Computed properties of ScNbP (Pnma)

The starting structure is a calculated one from the Open Quantum Materials Database.

Method
Structure relaxed by PBEsol in the program Quantum ESPRESSO. Also run on that structure: r2SCAN (VASP). Relaxed separately: the machine-learned potential PET-OMat-S.

Computing times, on virtual CPUs of a shared Intel Xeon server
Method | k-points | One run
PBEsol (Quantum ESPRESSO) | 5×10×4 | 3.4 min on 8 CPUs
r2SCAN (VASP) | 5×10×4 | not given
PET-OMat-S | n/a | under 1 s on 1 CPU
PBEsol+DMFT (w2dynamics) | 10×6×4 | not given
One run is the wall time to compute the 12-atom cell from scratch, at fixed geometry with those k-points, plus any analysis of its bands, orbitals and charges, which differs between methods. DMFT's k-points and times are for primitive cells, which can have fewer atoms, and one run covers its bands and all the iterations of its loop.

The formation energy's elemental references include orthorhombic P. The density of states is a broadened average over interpolated bands, and can be 20% or more from the value at the Fermi level itself.

Structure
The crystal is orthorhombic (Pnma). Its primitive cell in fractional coordinates:
a, b, c = 6.847, 3.542, 8.209 Å; α, β, γ = 90°, 90°, 90°
P 0.7574 0.25 0.3582
P 0.2426 0.75 0.6418
P 0.7426 0.75 0.8582
P 0.2574 0.25 0.1418
Sc 0.539 0.25 0.665
Sc 0.461 0.75 0.335
Sc 0.961 0.75 0.165
Sc 0.039 0.25 0.835
Nb 0.6336 0.25 0.0575
Nb 0.3664 0.75 0.9425
Nb 0.8664 0.75 0.5575
Nb 0.1336 0.25 0.4425

Stability
At 0 K, PET-OMat-S finds no imaginary vibration in a supercell of 48 atoms.

Properties
Formation energy (eV/atom): PBEsol gives −1.143, PET-OMat-S gives −1.036
Volume per atom (Å³): PBEsol gives 16.59, PET-OMat-S gives 17.22
Bulk modulus (GPa): PET-OMat-S gives 139
Density of states within 0.4 eV of E_F (states/eV per atom): PBEsol gives 0.50, r2SCAN gives 0.44

It has no band gap in PBEsol, and the states at the Fermi level are mainly Sc d and Nb d. Dynamical mean-field theory (PBEsol+DMFT in w2dynamics; U = 3 eV and J = 0.48 eV on Nb d; a static U of 2 eV on P p) describes the paramagnet at 600 K. Such results depend on U and J, and some true Mott insulators stay metals. The paramagnet is a Fermi liquid. It has a mass enhancement of 1.0 and no large unscreened d moment.